Relaxed structures: NbInS2

In NbInS2, every Nb atom was replaced by Sb or Ta. Each began in the structure of NbInS2, and the atoms and the lattice relaxed within its symmetry.

NbInS2 (P-6m2), relaxed in PBEsol (VASP):
{"group": "P-6m2", "cell": {"a": 3.279, "c": 8.641}, "sites": [["In", "1c", "1/3", "2/3", 0], ["Nb", "1f", "2/3", "1/3", 0.5], ["S", "2h", "1/3", "2/3", 0.3198]]}

NbInS2 (P-6m2), relaxed in PBE (Quantum ESPRESSO):
{"group": "P-6m2", "cell": {"a": 3.342, "c": 8.854}, "sites": [["In", "1c", "1/3", "2/3", 0], ["Nb", "1f", "2/3", "1/3", 0.5], ["S", "2h", "1/3", "2/3", 0.3241]]}

SbInS2 (P-6m2), unstable to distortion according to a learned potential, relaxed in PBE (Quantum ESPRESSO):
{"group": "P-6m2", "cell": {"a": 3.798, "c": 8.897}, "sites": [["In", "1c", "1/3", "2/3", 0], ["S", "2h", "1/3", "2/3", 0.3095], ["Sb", "1f", "2/3", "1/3", 0.5]]}

TaInS2 (P-6m2), relaxed in PBEsol (VASP):
{"group": "P-6m2", "cell": {"a": 3.276, "c": 8.725}, "sites": [["In", "1c", "1/3", "2/3", 0], ["S", "2h", "1/3", "2/3", 0.3213], ["Ta", "1f", "2/3", "1/3", 0.5]]}

TaInS2 (P-6m2), relaxed in PBE (SIESTA):
{"group": "P-6m2", "cell": {"a": 3.338, "c": 8.991}, "sites": [["In", "1c", "1/3", "2/3", 0], ["S", "2h", "1/3", "2/3", 0.3263], ["Ta", "1f", "2/3", "1/3", 0.5]]}
